Monoclinic GaVTe4 from first principles

The starting structure is that of CrTe2 (P-3m1), with Cr replaced by equal parts of Ga and V in one ordered arrangement.

Structure relaxed by PBE+D3(BJ) in our DFT code. Also run on that structure: r2SCAN (our DFT code) and LDA (VASP).

Computing times, on virtual CPUs of a shared Intel Xeon (Granite Rapids) server
Method | k-points | One run
PBE+D3(BJ) (our DFT code) | 9×5×2 | 2.3 min on 4 CPUs
LDA (VASP) | 9×5×2 | not given
r2SCAN (our DFT code) | 9×5×2 | 3.1 min on 2 CPUs
HSE06 (our DFT code) | 5×3×1 | 3.1 min on 6 CPUs
One run is the wall time to compute the 12-atom cell from scratch, at fixed geometry with those k-points, plus any analysis of its bands, orbitals and charges, which differs between methods.

The density of states is a broadened average over interpolated bands, and can be 20% or more from the value at the Fermi level itself. Bulk GaVTe4 was computed with one antiparallel order, which can lower its symmetry. At its relaxed geometry under PBE+D3(BJ), the parallel order ends about 30 meV per magnetic atom higher, and no other order was tried. The k-mesh alone can make changes of about 3% in the density of states, so its trend here is hardly resolved.

The crystal is monoclinic (P2/m). Its 12-atom cell in extended XYZ format, in Å:
12
Lattice="0 -3.3508 0 -6.3304 0 0.3636 0.7914 0 -14.5182" pbc="T T T"
V -3.165 0 0.182
V -2.769 0 -7.077
Ga -2.572 -1.675 -10.707
Ga -2.967 -1.675 -3.448
Te -4.062 -1.675 -13.114
Te -0.758 0 -12.149
Te -4.385 0 -9.265
Te -1.081 -1.675 -8.3
Te -4.458 -1.675 -5.855
Te -1.154 0 -4.89
Te -4.781 0 -2.006
Te -1.477 -1.675 -1.041

Formation energy (eV/atom): PBE+D3(BJ) gives −0.172
Volume per atom (Å³): PBE+D3(BJ) gives 25.58
Density of states within 0.4 eV of E_F (states/eV per atom): PBE+D3(BJ) gives 0.58, r2SCAN gives 0.44, LDA gives 0.71

It has no band gap in PBE+D3(BJ), and the states at the Fermi level are mainly Te p and V d.